HfNbSn (I4/mmm)

The starting structure is a calculated one from the Alexandria database (agm002225797).

r2SCAN: meta-GGA DFT (our DFT code), gave the structure
HSE06: hybrid DFT (our DFT code), at the r2SCAN geometry
PBEsol: plane-wave DFT (our DFT code), relaxed for itself
PET-OMat-S: machine-learned potential, relaxed for itself

Computing times, on virtual CPUs of a shared Intel Xeon server
Method | k-points | One run
r2SCAN (our DFT code) | 10×10×10 | 77 s on 2 CPUs
r2SCAN (VASP) | 10×10×10 | not given
PBEsol (our DFT code) | 10×10×10 | 88 s on 1 CPU
r2SCAN-L (VASP) | 10×10×10 | not given
r2SCAN+SOC (our DFT code) | 10×10×10 | 2.8 min on 2 CPUs
HSE06 (our DFT code) | 10×10×10 | 1.8 min on 16 CPUs
PET-OMat-S | n/a | under 1 s on 1 CPU
PBEsol+DMFT (w2dynamics) | 8×8×8 | not given
One run is the wall time to compute the 6-atom cell from scratch, at fixed geometry with those k-points, plus any analysis of its bands, orbitals and charges, which differs between methods. DMFT's k-points and times are for primitive cells, which can have fewer atoms, and one run covers its bands and all the iterations of its loop.

HSE06 tends to make a metal's bands too wide and its moments too large, so a GGA is often nearer to measurement. The density of states is a broadened average over interpolated bands, and can be 20% or more from the value at the Fermi level itself.

data_HfNbSn
_symmetry_space_group_name_H-M 'I4/mmm'
_symmetry_Int_Tables_number 139
_cell_length_a 4.053
_cell_length_b 4.053
_cell_length_c 15.257
_cell_angle_alpha 90
_cell_angle_beta 90
_cell_angle_gamma 90
loop_
_atom_site_label
_atom_site_fract_x
_atom_site_fract_y
_atom_site_fract_z
Nb1 0 0.5 0
Sn1 0 0 0.3607
Hf1 0 0 0.1693

Formation energy (eV/atom): r2SCAN gives −0.352, PBEsol gives −0.349, PET-OMat-S gives −0.290
Volume per atom (Å³): r2SCAN gives 20.88, PBEsol gives 20.36, PET-OMat-S gives 21.17
Bulk modulus (GPa): PBEsol gives 137, PET-OMat-S gives 123
Density of states at E_F (states/eV per atom): r2SCAN gives 0.45, HSE06 gives 0.37, PBEsol gives 0.51
Shear modulus (GPa): PBEsol gives 38, PET-OMat-S gives 33
Highest phonon at Γ (cm⁻¹): PBEsol gives 247, PET-OMat-S gives 231

It has no band gap in r2SCAN, and the states at the Fermi level are mainly Nb d and Hf d. It has none in HSE06 either. Dynamical mean-field theory (PBEsol+DMFT in w2dynamics; U = 3 eV and J = 0.48 eV on Nb d) describes the paramagnet at 600 K. Such results depend on U and J. The paramagnet is a Fermi liquid. It has a mass enhancement of 1.1 and no large unscreened d moment.

At 0 K, PBEsol finds no imaginary vibration at the zone centre.